Computed properties of Mg2Sc3Hf (P4/mmm)

The starting structure is a calculated one from the Alexandria database (agm003438870).

Structure relaxed by r2SCAN in our DFT code. Relaxed separately: the hybrid HSE06 (our DFT code).

Computing times, on virtual CPUs of a shared AMD EPYC server
Method | k-points | One run
r2SCAN (our DFT code) | 12×12×3 | 52 s on 1 CPU
r2SCAN+SOC (VASP) | 12×12×3 | not given
SCAN+rVV10 (VASP) | 12×12×3 | not given
SCAN (VASP) | 12×12×3 | not given
HSE06 (our DFT code) | 10×10×3 | 36 s on 6 CPUs
HISS (our DFT code) | 10×10×3 | 45 s on 6 CPUs
One run is the wall time to compute the 6-atom cell from scratch, at fixed geometry with those k-points, plus any analysis of its bands, orbitals and charges, which differs between methods.

The plasma energy is the unscreened one, from the bands' slopes on the Fermi surface, which was sampled on a fine grid of its own, and not on the k-mesh. It is not the plasmon's energy, which is shifted by transitions between bands. Among metals that have been measured, Drude fits to optical data mostly come within 10% of such values for simple and noble metals. They are up to about 40% lower for transition metals and their compounds, and lower still for strongly correlated ones. The mean over directions is a root mean square, and can be far from the value in any one direction: here the values in the basal plane and along c differ by a factor of up to 2.0. Spin-orbit coupling can matter with Hf: in tests on metals with 5d elements, it lowered the plasma energy by 5% typically and 17% at most. The resistivity is only the part that phonons cause in a perfect, ordered crystal, by the Boltzmann equation with harmonic phonons and no thermal expansion. In tests, half of 74 compounds measured 1.1 to 2 times r2SCAN's value, or 1.2 to 2.1 times PBEsol's, in part from their defects. A quarter measured more, carbides often several times as much, and a few about a third less than was computed. Spin-orbit coupling is left out, and can matter with Hf: in tests with Ta, W, Re, Ir and Pt, leaving it out put the resistivity 4 to 36% low. The mean over directions is the inverse of the mean conductivity, and is near a polycrystal's value. HSE06 tends to make a metal's bands too wide and its moments too large, so a GGA is often nearer to measurement.

The crystal is tetragonal (P4/mmm). Its primitive cell in JSON:
{"lattice_angstrom": [[3.2529, 0.0, 0.0], [0.0, 3.2529, 0.0], [0.0, 0.0, 13.2701]], "species": ["Mg", "Mg", "Sc", "Sc", "Sc", "Hf"], "fractional": [[0.5, 0.5, 0.166], [0.5, 0.5, 0.834], [0.0, 0.0, 0.0], [0.0, 0.0, 0.3382], [0.0, 0.0, 0.6618], [0.5, 0.5, 0.5]]}

Formation energy (eV/atom): r2SCAN gives −0.035, HSE06 gives −0.039
Volume per atom (Å³): r2SCAN gives 23.40, HSE06 gives 23.55
Resistivity from phonons at 300 K (mean over directions), in μΩ cm: r2SCAN gives 42.6
Drude plasma energy (mean over directions), in eV: r2SCAN gives 3.24

It has no band gap in r2SCAN, and the states at the Fermi level are mainly Sc d. It has none in HSE06 or HISS either. LDA in the program VASP disagrees on the volume per atom, giving 21.75 Å³.

At 0 K, r2SCAN finds no imaginary vibration in a supercell of 192 atoms.